MoNbTa2Se8 (Pmm2)

This crystal was derived from MoVRe2Se8 (Pmm2; itself made from MoSe2 by substitution) by replacing V by Nb, then replacing Re by Ta.

GPAW relaxed the cell in PBE+D3(BJ), with GPAW's PBE PAW data sets, plane waves to 500 eV, Gaussian smearing of 0.1 eV, D3(BJ) dispersion.

Computing times, on virtual CPUs of a shared server
Method | k-points | One run
PBE+D3(BJ) (GPAW) | 10×3×6 | 2.6 min on 6 CPUs
r2SCAN (VASP) | 10×3×6 | not given
One run is the wall time to compute the 12-atom cell from scratch, at fixed geometry with those k-points, plus any analysis of its bands, orbitals and charges, which differs between methods.

The density of states is a broadened average over interpolated bands, and can be 20% or more from the value at the Fermi level itself. The orbitals' densities at the program's own Fermi level add up to more than the PBE+D3(BJ) density of states. Two such values in three are over 10% too low, and some by half.

The crystal is orthorhombic (Pmm2). Its primitive cell in extended XYZ format, in Å:
12
Lattice="0 3.3872 0 0 0 12.575 5.8716 0 0" pbc="T T T"
Nb 4.872 1.694 6.287
Se 3.89 0 7.961
Se 4.895 1.694 1.693
Se 3.89 0 4.614
Se 4.895 1.694 10.882
Se 1.004 1.694 7.928
Se 1.957 0 1.697
Se 1.004 1.694 4.647
Se 1.957 0 10.878
Mo 1.972 0 6.287
Ta 3.913 0 0
Ta 0.979 1.694 0

Method | Formation energy (eV/atom) | Volume per atom (Å³) | Density of states within 0.4 eV of E_F (states/eV per atom)
PBE+D3(BJ) | −0.782 | 20.84 | 0.58

It has no band gap in PBE+D3(BJ), and the states at the Fermi level are mainly Ta d and Se p.